Sc4O2SbTe (P-6m2)

Sc4O2SbTe was modelled from Sc4C2SbTe (P-6m2) by replacing C by O.

PBEsol: plane-wave DFT, gave the structure
SevenNet-0: machine-learned potential, relaxed for itself

Computing times, on virtual CPUs of a shared AMD EPYC server
Method | k-points | One run
PBEsol | 14×14×3 | 36 s on 1 CPU
r2SCAN | 14×14×3 | 49 s on 1 CPU
HSE06 | 11×11×3 | 40 s on 6 CPUs
SevenNet-0 | n/a | under 1 s on 1 CPU
One run is the wall time to compute the 8-atom cell from scratch, at fixed geometry with those k-points, plus any analysis of its bands, orbitals and charges, which differs between methods.

The resistivity is only the part that phonons cause in a perfect, ordered crystal, by the Boltzmann equation with harmonic phonons and no thermal expansion. In tests, half of 74 compounds measured 1.1 to 2 times r2SCAN's value, or 1.2 to 2.1 times PBEsol's, in part from their defects. A quarter measured more, carbides often several times as much, and a few about a third less than was computed. Oxides are less sure: in IrO₂, both functionals give only about a quarter of a clean crystal's value. The mean over directions is the inverse of the mean conductivity, and is near a polycrystal's value.

The crystal is hexagonal (P-6m2). Its primitive cell in extended XYZ format, in Å:
8
Lattice="3.422 0 0 -1.711 2.9635 0 0 0 12.9588" pbc="T T T"
O 1.711 0.988 3.274
O 1.711 0.988 9.685
Sc 0 0 4.411
Sc 0 0 8.547
Sc 0 1.976 2.166
Sc 0 1.976 10.793
Sb 0 0 0
Te 0 1.976 6.479

At 0 K, PBEsol finds no imaginary vibration in a supercell of 256 atoms, though SevenNet-0 finds it unstable, with imaginary vibration in a supercell of 32 atoms (down to 91i cm⁻¹).

Formation energy (eV/atom): PBEsol gives −1.864, SevenNet-0 gives −1.820
Volume per atom (Å³): PBEsol gives 16.43, SevenNet-0 gives 17.30
Resistivity from phonons at 300 K (mean over directions), in μΩ cm: PBEsol gives 45.1
Bulk modulus (GPa): PBEsol gives 112, SevenNet-0 gives 94

It has no band gap in PBEsol, and the states at the Fermi level are mainly Sc d. It has none in HSE06 either. r2SCAN in a DFT program disagrees on the resistivity from phonons at 300 K (mean over directions), giving 72.2 μΩ cm.